Computed properties of VSn3S8 (P-3m1)

VSn3S8 was modelled from SnS2 (P-3m1) by replacing 25% of the Sn by V in an ordered pattern.

GPAW relaxed the cell in PBE+D3(BJ), with GPAW's PBE PAW data sets, plane waves to 550 eV, Gaussian smearing of 0.1 eV, D3(BJ) dispersion.

Computing times, on virtual CPUs of a shared server
Method | k-points | One run
PBE+D3(BJ) (GPAW) | 6×5×5 | 2.7 min on 8 CPUs
One run is the wall time to compute the 12-atom cell from scratch, at fixed geometry with those k-points, plus any analysis of its bands, orbitals and charges, which differs between methods.

The density of states is a broadened average over interpolated bands, and can be 20% or more from the value at the Fermi level itself. The formation energy's elemental references include the S8 molecule. The spins were started parallel, and another order may lie lower. A review of the runs doubts the density of states and formation energy, as the cell's symmetry or starting geometry may have kept it from a lower structure.

{"space_group": "P-3m1 (No. 164)", "abc_angstrom": [7.242, 7.242, 5.515], "angles": [90, 90, 120], "sites": [["S", "6i", 0.1563, 0.3126, 0.2552], ["S", "2d", 0.6667, 0.3333, 0.2698], ["V", "1a", 0, 0, 0], ["Sn", "3e", 0, 0.5, 0]]}

Property | PBE+D3(BJ)
Formation energy (eV/atom) | −0.582
Spin moment per atom (μB) | 0.09
Volume per atom (Å³) | 20.87
Density of states within 0.4 eV of E_F (states/eV per atom) | 0.40

It has no band gap in PBE+D3(BJ), and the states at the Fermi level are mainly V d and S p.